Relaxed structures from a DFT study of B on O's site in HfO2 (Pca21)

They can include metastable forms and reference structures, such as a clean host or a free molecule. Learned potentials proposed many of the starting structures, and made any amorphous part.

A periodic cell (BHf32O63, charge -3), relaxed in r2SCAN:
96
Lattice="10.4923 0 0 5.2462 -10.0601 0 5.2462 0 -10.1175" pbc="T T T"
Hf 15.874 -8.857 -10.111
Hf 15.853 -3.905 -10.108
Hf 10.659 -3.829 -10.104
Hf 12.97 -6.546 -9.696
O 14.51 -9.898 -8.886
O 19.743 -9.853 -8.897
O 17.15 -5.216 -8.85
O 9.263 -4.8 -8.871
O 6.619 -0.363 -8.871
O 11.894 -0.174 -8.871
O 11.922 -5 -8.835
O 14.511 -4.885 -8.814
B 11.452 -7.698 -8.535
O 16.511 -7.881 -8.326
O 8.554 -7.156 -8.295
O 11.212 -2.781 -8.29
O 8.582 -2.175 -8.302
O 13.829 -2.142 -8.304
O 5.912 -2.91 -8.241
O 14.061 -7.314 -8.138
Hf 12.887 -8.924 -7.576
Hf 18.227 -8.874 -7.627
Hf 10.35 -6.165 -7.596
Hf 15.626 -6.18 -7.576
Hf 7.697 -3.84 -7.588
Hf 12.984 -3.809 -7.556
Hf 5.094 -1.143 -7.624
Hf 10.322 -1.143 -7.585
O 9.122 -9.858 -6.353
O 11.761 -0.194 -6.361
O 14.397 -9.885 -6.298
O 6.499 -5.206 -6.298
O 11.742 -5.198 -6.299
O 9.074 -4.767 -6.291
O 14.367 -4.811 -6.303
O 6.489 -0.222 -6.306
O 7.204 -7.892 -5.806
O 9.816 -7.152 -5.76
O 7.181 -2.837 -5.766
O 4.552 -2.17 -5.781
O 9.821 -2.168 -5.759
O 15.102 -7.151 -5.72
O 12.426 -2.844 -5.746
O 12.494 -7.945 -5.641
Hf 15.923 -8.89 -5.1
Hf 10.698 -8.842 -5.086
Hf 8.068 -6.187 -5.066
Hf 13.321 -1.16 -5.079
Hf 13.317 -6.195 -5.05
Hf 10.675 -3.871 -5.032
Hf 5.449 -3.839 -5.04
Hf 8.077 -1.169 -5.035
O 9.315 -9.886 -3.837
O 14.555 -9.874 -3.796
O 6.699 -5.211 -3.78
O 11.942 -5.197 -3.781
O 9.308 -4.881 -3.796
O 14.57 -4.841 -3.778
O 6.684 -0.177 -3.783
O 11.91 -0.203 -3.842
O 5.939 -7.891 -3.354
O 8.585 -7.228 -3.307
O 13.807 -7.184 -3.266
O 5.954 -2.832 -3.259
O 11.168 -7.88 -3.222
O 11.191 -2.863 -3.22
O 3.32 -2.171 -3.249
O 8.581 -2.205 -3.248
Hf 7.687 -8.894 -2.597
Hf 12.935 -8.851 -2.532
Hf 5.1 -6.235 -2.517
Hf 7.708 -3.894 -2.462
Hf 12.944 -3.862 -2.509
Hf 5.083 -1.158 -2.539
Hf 10.303 -1.183 -2.507
Hf 10.243 -6.215 -2.437
O 9.048 -9.863 -1.299
O 14.242 -9.942 -1.326
O 6.371 -5.156 -1.26
O 3.808 -4.846 -1.26
O 9.165 -4.718 -1.304
O 1.245 -0.231 -1.309
O 6.401 -0.16 -1.265
O 11.705 -5.257 -1.244
O 7.042 -7.811 -1.03
O 4.407 -7.279 -0.866
O 12.355 -7.874 -0.728
O 9.674 -7.225 -0.683
O 1.904 -2.892 -0.694
O 7.149 -2.809 -0.737
O 4.526 -2.166 -0.746
O 9.805 -2.145 -0.667
Hf 5.466 -8.847 -0.033
Hf 13.294 -6.206 -0.002
Hf 2.78 -1.183 -0.026
Hf 8.025 -1.146 -0.006

A periodic cell (BHf32O63, charge -1), relaxed in r2SCAN:
96
Lattice="10.4923 0 0 5.2462 -10.0601 0 5.2462 0 -10.1175" pbc="T T T"
Hf 15.945 -8.877 -10.097
Hf 13.278 -6.202 -10.107
Hf 10.641 -3.883 -10.113
Hf 15.912 -3.847 -10.1
O 14.6 -9.926 -8.876
O 17.093 -5.185 -8.882
O 9.26 -4.807 -8.874
O 6.719 -0.289 -8.943
O 12.058 -0.099 -8.873
O 11.884 -5.232 -8.849
O 14.495 -4.83 -8.849
O 9.525 -9.453 -8.651
O 11.253 -2.811 -8.36
O 16.402 -7.891 -8.269
O 13.727 -7.232 -8.294
O 8.375 -7.002 -8.261
O 5.964 -2.841 -8.283
O 8.612 -2.193 -8.308
O 13.869 -2.079 -8.339
B 10.544 -8.501 -7.899
Hf 12.874 -8.976 -7.588
Hf 15.53 -6.207 -7.584
Hf 7.689 -3.856 -7.596
Hf 12.95 -3.834 -7.607
Hf 10.348 -1.166 -7.569
Hf 5.161 -1.077 -7.56
Hf 18.243 -8.786 -7.533
Hf 10.254 -6.262 -7.533
O 9.049 -9.948 -6.292
O 14.356 -9.886 -6.314
O 6.436 -5.242 -6.343
O 11.718 -5.221 -6.34
O 9.072 -4.829 -6.325
O 14.31 -4.843 -6.336
O 6.612 -0.411 -6.252
O 11.707 -0.161 -6.345
O 12.438 -7.913 -5.784
O 15.044 -7.191 -5.763
O 12.406 -2.859 -5.816
O 4.554 -2.192 -5.779
O 9.814 -2.187 -5.78
O 7.193 -7.889 -5.71
O 7.217 -2.947 -5.717
O 9.805 -7.051 -5.544
Hf 10.666 -8.87 -5.23
Hf 15.9 -8.898 -5.06
Hf 13.279 -6.206 -5.072
Hf 5.422 -3.853 -5.07
Hf 10.665 -3.895 -5.077
Hf 13.282 -1.198 -5.058
Hf 8.026 -6.162 -5.024
Hf 8.075 -1.211 -5.03
O 14.535 -9.878 -3.768
O 9.282 -9.84 -3.83
O 6.629 -5.227 -3.783
O 11.9 -5.214 -3.809
O 9.262 -4.802 -3.779
O 14.513 -4.837 -3.812
O 6.658 -0.173 -3.799
O 11.901 -0.191 -3.836
O 13.819 -7.205 -3.26
O 5.957 -2.852 -3.256
O 11.209 -2.847 -3.276
O 5.938 -7.911 -3.218
O 11.205 -7.882 -3.242
O 8.535 -7.15 -3.169
O 3.333 -2.16 -3.246
O 8.577 -2.17 -3.189
Hf 7.734 -8.906 -2.581
Hf 5.094 -1.137 -2.575
Hf 12.917 -8.881 -2.533
Hf 5.058 -6.203 -2.544
Hf 10.315 -6.223 -2.535
Hf 7.691 -3.874 -2.533
Hf 12.94 -3.855 -2.54
Hf 10.335 -1.186 -2.526
O 9.109 -9.856 -1.289
O 6.445 -5.223 -1.266
O 11.692 -5.203 -1.285
O 3.83 -4.833 -1.287
O 9.072 -4.83 -1.252
O 1.272 -0.213 -1.34
O 6.457 -0.2 -1.269
O 14.325 -9.878 -1.197
O 4.579 -2.19 -0.758
O 7.192 -7.885 -0.735
O 12.411 -7.869 -0.725
O 4.527 -7.183 -0.734
O 9.808 -7.183 -0.678
O 1.927 -2.871 -0.727
O 7.175 -2.878 -0.726
O 9.812 -2.153 -0.709
Hf 5.487 -8.854 -0.146
Hf 13.26 -6.168 -0.002
Hf 2.859 -1.2 -0.032
Hf 8.014 -1.238 -0.028

A periodic cell (BHf32O63, charge +1), relaxed in r2SCAN:
96
Lattice="10.4923 0 0 5.2462 -10.0601 0 5.2462 0 -10.1175" pbc="T T T"
Hf 15.93 -8.882 -10.114
Hf 10.646 -3.875 -10.095
Hf 15.929 -3.858 -10.115
O 11.966 -0.178 -8.859
O 6.676 -0.105 -8.885
O 14.572 -9.889 -8.846
O 11.93 -5.23 -8.809
O 17.187 -5.246 -8.845
O 9.3 -4.92 -8.844
O 14.543 -4.838 -8.847
O 19.949 -9.608 -8.702
O 16.48 -7.862 -8.292
O 8.791 -7.366 -8.259
O 13.747 -7.227 -8.303
O 5.966 -2.852 -8.304
O 11.222 -2.856 -8.318
O 8.588 -2.189 -8.312
O 13.85 -2.087 -8.34
B 10.09 -8.314 -8.206
Hf 12.95 -8.935 -7.554
Hf 15.555 -6.194 -7.575
Hf 7.707 -3.865 -7.587
Hf 12.979 -3.815 -7.587
Hf 5.118 -1.174 -7.554
Hf 10.318 -1.196 -7.578
Hf 18.108 -8.928 -7.493
Hf 10.398 -6.163 -7.452
O 9.028 -9.934 -6.275
O 14.302 -9.868 -6.323
O 6.462 -5.228 -6.33
O 11.754 -5.159 -6.29
O 9.116 -4.823 -6.339
O 14.335 -4.834 -6.328
O 6.505 -0.259 -6.307
O 11.648 -0.161 -6.324
O 12.394 -7.844 -5.838
O 15.034 -7.196 -5.784
O 7.188 -2.892 -5.769
O 12.409 -2.823 -5.805
O 4.554 -2.19 -5.794
O 9.792 -2.158 -5.763
O 7.171 -7.885 -5.729
O 9.815 -7.049 -5.569
Hf 10.64 -8.852 -5.162
Hf 5.428 -3.853 -5.056
Hf 15.886 -8.874 -5.018
Hf 8.042 -6.176 -5.024
Hf 13.293 -6.184 -5.05
Hf 10.669 -3.835 -5.032
Hf 8.027 -1.187 -5.036
Hf 13.286 -1.192 -5.014
O 14.523 -9.878 -3.786
O 9.292 -9.844 -3.797
O 6.647 -5.216 -3.782
O 11.907 -5.201 -3.784
O 9.267 -4.8 -3.781
O 14.524 -4.826 -3.799
O 6.653 -0.164 -3.809
O 11.903 -0.179 -3.82
O 11.209 -7.874 -3.259
O 13.831 -7.207 -3.287
O 5.968 -2.842 -3.261
O 11.22 -2.844 -3.253
O 5.945 -7.909 -3.209
O 8.552 -7.161 -3.193
O 3.345 -2.163 -3.238
O 8.576 -2.17 -3.22
Hf 7.747 -8.902 -2.564
Hf 5.077 -6.187 -2.55
Hf 12.921 -8.872 -2.542
Hf 10.322 -6.209 -2.537
Hf 7.699 -3.866 -2.526
Hf 12.953 -3.848 -2.518
Hf 5.094 -1.151 -2.543
Hf 10.325 -1.186 -2.536
O 9.11 -9.855 -1.261
O 11.722 -5.231 -1.262
O 3.834 -4.832 -1.268
O 9.087 -4.828 -1.255
O 1.294 -0.267 -1.324
O 6.465 -0.191 -1.269
O 14.322 -9.898 -1.25
O 6.45 -5.216 -1.246
O 4.498 -7.191 -0.812
O 7.174 -7.88 -0.744
O 12.421 -7.884 -0.715
O 9.803 -7.191 -0.692
O 1.935 -2.879 -0.698
O 7.16 -2.866 -0.718
O 4.556 -2.179 -0.722
O 9.802 -2.17 -0.708
Hf 5.445 -8.86 -0.247
Hf 8.045 -6.199 -0.002
Hf 13.297 -6.181 -0.037
Hf 2.82 -1.17 -0.008
Hf 8.013 -1.228 -0.044

A periodic cell (BHf32O63, charge +3), relaxed in r2SCAN:
96
Lattice="10.4923 0 0 5.2462 -10.0601 0 5.2462 0 -10.1175" pbc="T T T"
Hf 15.919 -8.888 -10.113
Hf 13.269 -1.196 -10.111
Hf 8.032 -1.122 -10.087
O 17.15 -5.216 -8.851
O 14.495 -4.865 -8.902
O 9.253 -4.821 -8.858
O 14.538 -9.873 -8.818
O 19.75 -9.874 -8.831
B 12.106 -7.13 -8.771
O 11.844 -5.591 -8.838
O 11.888 -0.209 -8.848
O 6.609 -0.109 -8.829
O 8.652 -7.278 -8.354
O 16.4 -7.873 -8.307
O 13.536 -7.205 -8.27
O 11.192 -2.992 -8.336
O 5.954 -2.85 -8.311
O 13.794 -2.188 -8.286
O 8.561 -2.148 -8.309
Hf 18.158 -8.913 -7.567
Hf 15.583 -6.18 -7.562
Hf 7.683 -3.838 -7.583
Hf 5.048 -1.186 -7.581
Hf 10.344 -1.24 -7.585
Hf 13.004 -9.054 -7.462
Hf 10.185 -6.152 -7.504
Hf 12.937 -3.856 -7.54
O 14.363 -9.954 -6.278
O 9.077 -9.88 -6.326
O 6.422 -5.234 -6.335
O 11.675 -5.219 -6.321
O 9.024 -4.869 -6.317
O 14.317 -4.867 -6.344
O 6.464 -0.231 -6.312
O 11.693 -0.202 -6.324
O 7.159 -7.907 -5.764
O 12.407 -7.935 -5.77
O 15.012 -7.251 -5.837
O 9.764 -7.228 -5.763
O 7.168 -2.887 -5.752
O 12.416 -2.868 -5.806
O 4.538 -2.186 -5.791
O 9.786 -2.227 -5.806
Hf 10.679 -8.898 -5.057
Hf 13.284 -6.231 -5.069
Hf 5.405 -3.861 -5.057
Hf 13.295 -1.197 -5.081
Hf 15.911 -8.899 -5.035
Hf 8.012 -6.228 -5.013
Hf 10.662 -3.866 -5.035
Hf 8.055 -1.23 -5.005
O 9.276 -9.866 -3.799
O 14.554 -9.885 -3.766
O 6.643 -5.214 -3.811
O 11.923 -5.224 -3.8
O 9.286 -4.875 -3.827
O 14.521 -4.849 -3.814
O 6.663 -0.198 -3.785
O 11.921 -0.219 -3.81
O 11.2 -7.893 -3.264
O 13.843 -7.225 -3.293
O 11.209 -2.855 -3.256
O 5.957 -2.845 -3.25
O 3.348 -2.163 -3.265
O 6.005 -7.894 -3.213
O 8.561 -7.181 -3.167
O 8.614 -2.173 -3.228
Hf 7.755 -8.965 -2.639
Hf 5.064 -6.213 -2.552
Hf 10.386 -6.186 -2.569
Hf 7.687 -3.838 -2.58
Hf 12.941 -8.886 -2.528
Hf 12.96 -3.843 -2.55
Hf 5.085 -1.173 -2.526
Hf 10.347 -1.169 -2.5
O 9.207 -4.69 -1.365
O 14.299 -9.871 -1.252
O 6.523 -5.223 -1.294
O 11.747 -5.206 -1.267
O 3.862 -4.83 -1.281
O 6.446 -0.197 -1.254
O 1.22 -0.006 -1.269
O 9.055 -9.825 -1.247
O 4.501 -7.214 -0.782
O 1.921 -2.787 -0.756
O 12.376 -7.875 -0.726
O 9.753 -7.173 -0.73
O 7.172 -2.894 -0.714
O 4.535 -2.155 -0.71
O 9.826 -2.1 -0.668
Hf 8.21 -5.993 -0.181
Hf 5.377 -3.842 -0.055
Hf 5.283 -8.907 -0.003
O 6.989 -7.673 -0.049
Hf 13.288 -6.193 -0.015
Hf 10.73 -3.802 -0.015

A periodic cell (BHf32O63, charge -2, atomic moments summing to 0.7 μB), relaxed in r2SCAN:
96
Lattice="10.4923 0 0 5.2462 -10.0601 0 5.2462 0 -10.1175" pbc="T T T"
Hf 13.272 -6.217 -10.087
Hf 18.517 -6.187 -10.111
Hf 10.653 -3.855 -10.109
Hf 15.9 -3.845 -10.091
O 14.546 -9.908 -8.9
O 19.702 -9.859 -8.924
O 17.105 -5.202 -8.867
O 9.238 -4.795 -8.88
O 6.698 -0.339 -8.938
O 11.901 -0.184 -8.872
O 11.892 -5.219 -8.837
O 14.51 -4.847 -8.844
O 16.411 -7.913 -8.288
O 13.791 -7.214 -8.285
O 8.414 -7.069 -8.263
O 5.945 -2.852 -8.277
O 11.214 -2.858 -8.309
O 8.605 -2.185 -8.309
O 13.84 -2.162 -8.319
B 10.86 -8.238 -7.865
Hf 12.911 -8.953 -7.582
Hf 18.228 -8.856 -7.61
Hf 15.555 -6.212 -7.583
Hf 7.678 -3.843 -7.594
Hf 12.961 -3.837 -7.587
Hf 10.335 -1.162 -7.598
Hf 5.129 -1.047 -7.619
Hf 10.283 -6.164 -7.528
O 9.082 -9.899 -6.352
O 11.741 -0.185 -6.355
O 14.399 -9.893 -6.33
O 6.446 -5.23 -6.328
O 11.729 -5.224 -6.3
O 9.055 -4.802 -6.302
O 14.329 -4.84 -6.326
O 6.602 -0.389 -6.294
O 7.207 -7.897 -5.76
O 15.076 -7.18 -5.755
O 12.421 -2.862 -5.776
O 4.558 -2.165 -5.776
O 9.819 -2.182 -5.774
O 7.207 -2.924 -5.722
O 12.554 -7.973 -5.637
O 9.803 -7.036 -5.537
Hf 10.706 -8.82 -5.254
Hf 15.928 -8.899 -5.086
Hf 5.427 -3.835 -5.066
Hf 8.072 -1.19 -5.056
Hf 13.311 -1.169 -5.081
Hf 8.023 -6.177 -5.025
Hf 13.305 -6.202 -5.041
Hf 10.669 -3.871 -5.048
O 9.283 -9.83 -3.858
O 14.536 -9.863 -3.813
O 6.645 -5.207 -3.771
O 11.915 -5.208 -3.785
O 9.273 -4.804 -3.763
O 14.534 -4.833 -3.8
O 6.654 -0.181 -3.813
O 11.903 -0.188 -3.837
O 5.947 -7.892 -3.251
O 11.193 -7.876 -3.233
O 8.523 -7.152 -3.16
O 13.827 -7.18 -3.213
O 5.954 -2.844 -3.247
O 11.204 -2.848 -3.249
O 3.329 -2.151 -3.248
O 8.577 -2.166 -3.215
Hf 7.704 -8.898 -2.564
Hf 12.918 -8.88 -2.561
Hf 5.091 -1.123 -2.593
Hf 5.071 -6.204 -2.522
Hf 10.308 -6.217 -2.529
Hf 7.695 -3.85 -2.509
Hf 12.944 -3.847 -2.526
Hf 10.325 -1.153 -2.531
O 9.104 -9.855 -1.309
O 14.31 -9.888 -1.309
O 11.685 -5.209 -1.269
O 3.83 -4.84 -1.28
O 1.254 -0.209 -1.322
O 6.454 -0.19 -1.284
O 6.444 -5.224 -1.248
O 9.063 -4.837 -1.239
O 4.571 -2.179 -0.757
O 7.167 -7.901 -0.708
O 12.411 -7.892 -0.709
O 4.532 -7.192 -0.707
O 9.792 -7.19 -0.687
O 1.926 -2.88 -0.715
O 7.174 -2.872 -0.704
O 9.804 -2.159 -0.721
Hf 5.442 -8.872 -0.005
Hf 10.669 -8.89 -0.004
Hf 2.832 -1.187 -0.045
Hf 8.042 -1.167 -0.012

A periodic cell (BHf32O63, atomic moments summing to 0.8 μB), relaxed in r2SCAN:
96
Lattice="10.4923 0 0 5.2462 -10.0601 0 5.2462 0 -10.1175" pbc="T T T"
Hf 15.936 -8.879 -10.103
Hf 13.278 -6.2 -10.112
Hf 18.511 -6.178 -10.114
Hf 15.914 -3.853 -10.108
O 14.598 -9.914 -8.859
O 17.116 -5.196 -8.87
O 9.271 -4.819 -8.865
O 6.708 -0.219 -8.903
O 12.056 -0.1 -8.874
O 11.883 -5.231 -8.841
O 14.501 -4.825 -8.849
O 9.568 -9.442 -8.628
O 11.248 -2.812 -8.363
O 16.405 -7.88 -8.276
O 13.728 -7.223 -8.292
O 5.958 -2.844 -8.287
O 8.598 -2.187 -8.303
O 13.863 -2.069 -8.341
O 8.452 -7.069 -8.24
B 10.574 -8.492 -7.983
Hf 12.925 -8.948 -7.553
Hf 15.535 -6.195 -7.578
Hf 7.689 -3.854 -7.589
Hf 12.954 -3.826 -7.604
Hf 10.337 -1.179 -7.564
Hf 18.181 -8.81 -7.522
Hf 10.28 -6.2 -7.542
Hf 5.142 -1.128 -7.547
O 9.037 -9.927 -6.294
O 14.335 -9.883 -6.306
O 6.443 -5.237 -6.339
O 11.717 -5.211 -6.333
O 9.09 -4.827 -6.335
O 14.313 -4.836 -6.333
O 6.573 -0.373 -6.254
O 11.683 -0.158 -6.34
O 12.449 -7.91 -5.764
O 15.038 -7.191 -5.77
O 12.403 -2.846 -5.821
O 4.551 -2.188 -5.789
O 9.804 -2.18 -5.775
O 7.166 -7.889 -5.712
O 7.206 -2.932 -5.731
O 9.785 -7.097 -5.635
Hf 10.676 -8.878 -5.2
Hf 13.283 -6.199 -5.058
Hf 5.42 -3.856 -5.063
Hf 10.669 -3.876 -5.061
Hf 13.279 -1.188 -5.05
Hf 15.889 -8.891 -5.041
Hf 8.035 -6.176 -5.037
Hf 8.056 -1.209 -5.022
O 14.53 -9.883 -3.762
O 9.29 -9.85 -3.823
O 6.636 -5.232 -3.79
O 11.905 -5.207 -3.801
O 9.27 -4.819 -3.79
O 14.519 -4.837 -3.806
O 6.658 -0.175 -3.791
O 11.903 -0.188 -3.83
O 11.204 -7.877 -3.26
O 13.824 -7.206 -3.26
O 5.958 -2.853 -3.26
O 11.21 -2.847 -3.268
O 3.333 -2.165 -3.252
O 5.936 -7.916 -3.204
O 8.551 -7.164 -3.202
O 8.579 -2.18 -3.197
Hf 7.742 -8.904 -2.581
Hf 5.089 -1.147 -2.564
Hf 12.917 -8.877 -2.532
Hf 5.062 -6.199 -2.545
Hf 10.319 -6.22 -2.53
Hf 7.692 -3.883 -2.542
Hf 12.944 -3.851 -2.528
Hf 10.331 -1.19 -2.523
O 9.104 -9.854 -1.277
O 6.447 -5.223 -1.266
O 11.698 -5.209 -1.275
O 3.828 -4.835 -1.276
O 9.073 -4.831 -1.258
O 1.273 -0.225 -1.329
O 6.452 -0.199 -1.266
O 14.319 -9.88 -1.197
O 7.19 -7.876 -0.752
O 12.407 -7.868 -0.725
O 4.519 -7.178 -0.744
O 9.8 -7.186 -0.686
O 1.924 -2.866 -0.715
O 7.162 -2.879 -0.739
O 4.56 -2.184 -0.748
O 9.803 -2.157 -0.703
Hf 5.477 -8.845 -0.19
Hf 5.394 -3.876 -0.006
Hf 2.84 -1.185 -0.016
Hf 8 -1.244 -0.044

A periodic cell (BHf32O63, charge +2, atomic moments summing to 0.7 μB), relaxed in r2SCAN:
96
Lattice="10.4923 0 0 5.2462 -10.0601 0 5.2462 0 -10.1175" pbc="T T T"
Hf 15.927 -8.885 -10.116
Hf 10.654 -3.879 -10.106
O 11.944 -0.199 -8.854
O 6.674 -0.056 -8.9
O 14.574 -9.888 -8.832
O 11.919 -5.247 -8.81
O 17.177 -5.246 -8.846
O 9.285 -4.906 -8.845
O 14.534 -4.823 -8.847
O 19.921 -9.568 -8.707
B 9.93 -8.252 -8.265
O 16.464 -7.863 -8.296
O 13.75 -7.222 -8.314
O 11.215 -2.873 -8.317
O 5.964 -2.839 -8.315
O 8.577 -2.179 -8.305
O 13.844 -2.063 -8.329
O 8.756 -7.35 -8.233
Hf 15.547 -6.188 -7.574
Hf 7.691 -3.86 -7.588
Hf 12.98 -3.805 -7.584
Hf 10.317 -1.213 -7.576
Hf 13.005 -8.94 -7.548
Hf 18.041 -8.947 -7.473
Hf 10.398 -6.076 -7.462
Hf 5.114 -1.182 -7.543
O 9.043 -9.89 -6.286
O 14.303 -9.881 -6.304
O 6.458 -5.224 -6.331
O 11.753 -5.138 -6.284
O 9.108 -4.82 -6.336
O 14.332 -4.833 -6.323
O 6.483 -0.204 -6.321
O 11.638 -0.17 -6.307
O 12.376 -7.83 -5.87
O 15.022 -7.206 -5.791
O 7.177 -2.875 -5.783
O 12.417 -2.81 -5.805
O 4.564 -2.178 -5.8
O 9.791 -2.165 -5.762
O 7.146 -7.881 -5.724
O 9.812 -7.097 -5.648
Hf 10.664 -8.854 -5.096
Hf 5.429 -3.861 -5.052
Hf 15.878 -8.871 -4.996
Hf 8.05 -6.187 -5.032
Hf 13.297 -6.191 -5.047
Hf 10.679 -3.822 -5.018
Hf 8.031 -1.198 -5.027
Hf 13.3 -1.181 -5.02
O 9.308 -9.858 -3.788
O 14.526 -9.886 -3.772
O 6.652 -5.23 -3.786
O 11.916 -5.208 -3.781
O 9.278 -4.819 -3.79
O 14.534 -4.835 -3.794
O 6.664 -0.168 -3.804
O 11.918 -0.179 -3.819
O 11.22 -7.878 -3.262
O 13.84 -7.216 -3.285
O 5.975 -2.851 -3.262
O 5.945 -7.927 -3.179
O 8.571 -7.18 -3.222
O 11.227 -2.852 -3.245
O 3.354 -2.169 -3.249
O 8.583 -2.184 -3.23
Hf 7.76 -8.906 -2.563
Hf 12.939 -8.877 -2.529
Hf 5.081 -6.199 -2.537
Hf 10.33 -6.205 -2.536
Hf 7.703 -3.88 -2.535
Hf 12.965 -3.85 -2.523
Hf 5.099 -1.17 -2.532
Hf 10.327 -1.199 -2.539
O 9.113 -9.86 -1.252
O 11.733 -5.235 -1.264
O 3.846 -4.84 -1.268
O 9.102 -4.828 -1.263
O 1.301 -0.276 -1.333
O 6.475 -0.194 -1.267
O 14.34 -9.896 -1.242
O 6.463 -5.222 -1.248
O 4.512 -7.202 -0.77
O 7.184 -7.882 -0.739
O 12.425 -7.89 -0.711
O 9.805 -7.192 -0.705
O 1.944 -2.88 -0.698
O 7.163 -2.874 -0.722
O 4.559 -2.183 -0.72
O 9.802 -2.166 -0.707
Hf 5.482 -8.896 -0.265
Hf 8.061 -6.195 -0.005
Hf 13.282 -6.178 -0.049
Hf 10.688 -3.857 -0.005
Hf 2.825 -1.175 0
Hf 8.007 -1.237 -0.047

A periodic cell (BHf32O63, charge +5), relaxed in r2SCAN:
96
Lattice="10.4923 0 0 5.2462 -10.0601 0 5.2462 0 -10.1175" pbc="T T T"
Hf 13.303 -6.196 -10.11
Hf 18.531 -6.243 -10.109
Hf 13.209 -1.299 -10.104
O 11.899 -5.201 -8.858
O 9.263 -4.842 -8.854
O 14.513 -4.848 -8.86
O 11.87 -0.217 -8.852
O 14.496 -9.887 -8.837
O 17.174 -5.293 -8.824
O 6.593 -0.168 -8.837
O 16.335 -7.853 -8.354
O 5.971 -2.935 -8.367
O 11.227 -2.85 -8.365
O 8.554 -2.208 -8.351
O 11.012 -7.922 -8.27
O 8.683 -7.392 -8.281
O 13.714 -7.21 -8.288
O 13.912 -2.096 -8.338
O 9.295 -9.639 -7.727
B 9.731 -8.263 -7.606
Hf 15.502 -6.167 -7.554
Hf 10.414 -5.957 -7.618
Hf 7.677 -3.888 -7.6
Hf 12.975 -3.791 -7.617
Hf 10.261 -1.242 -7.582
Hf 12.955 -8.918 -7.506
Hf 17.791 -8.889 -7.514
Hf 5.232 -1.371 -7.407
O 6.419 -5.176 -6.309
O 11.691 -5.205 -6.296
O 9.069 -4.992 -6.32
O 14.302 -4.803 -6.315
O 11.622 -0.187 -6.267
O 14.262 -9.904 -6.242
O 9.782 -7.678 -6.248
O 6.36 -0.101 -6.233
O 12.327 -2.874 -5.888
O 6.978 -2.708 -5.946
O 17.571 -7.877 -5.763
O 15.009 -7.2 -5.776
O 9.674 -2.273 -5.842
O 12.402 -7.833 -5.741
O 4.379 -2.106 -5.724
Hf 7.935 -6.195 -5.035
Hf 13.311 -6.189 -5.019
Hf 10.64 -3.864 -5.041
Hf 5.373 -3.84 -5.038
Hf 8.014 -1.21 -5
Hf 15.834 -8.869 -4.941
Hf 10.801 -8.823 -4.817
Hf 13.065 -1.446 -4.732
O 9.268 -9.986 -3.996
O 6.658 -5.207 -3.813
O 11.874 -5.207 -3.769
O 9.263 -4.864 -3.798
O 14.529 -4.837 -3.768
O 6.725 -0.154 -3.717
O 11.892 -0.113 -3.747
O 14.555 -9.887 -3.629
O 8.767 -7.331 -3.498
O 11.392 -2.679 -3.465
O 6.019 -2.824 -3.316
O 8.65 -2.237 -3.287
O 6.032 -7.828 -3.232
O 13.865 -7.227 -3.241
O 11.305 -7.878 -3.119
O 3.396 -2.254 -3.114
Hf 7.757 -8.876 -2.583
Hf 5.079 -6.206 -2.5
Hf 10.322 -6.188 -2.5
Hf 7.716 -3.883 -2.536
Hf 12.959 -3.944 -2.462
Hf 5.124 -1.184 -2.532
Hf 10.339 -1.223 -2.462
Hf 13.032 -8.885 -2.383
O 9.111 -9.875 -1.336
O 6.471 -5.229 -1.271
O 9.097 -4.873 -1.28
O 1.269 -0.213 -1.281
O 11.727 -5.263 -1.245
O 3.838 -4.873 -1.236
O 6.481 -0.222 -1.248
O 14.37 -9.889 -0.969
O 7.166 -7.886 -0.758
O 9.733 -7.238 -0.77
O 7.141 -2.892 -0.766
O 12.369 -2.865 -0.76
O 9.746 -2.256 -0.771
O 4.535 -7.235 -0.722
O 4.551 -2.16 -0.716
O 12.399 -7.919 -0.63
Hf 5.555 -8.885 -0.105
Hf 10.615 -8.927 -0.04
Hf 5.397 -3.851 -0.036
Hf 10.671 -3.896 -0.005
Hf 2.798 -1.192 -0.014
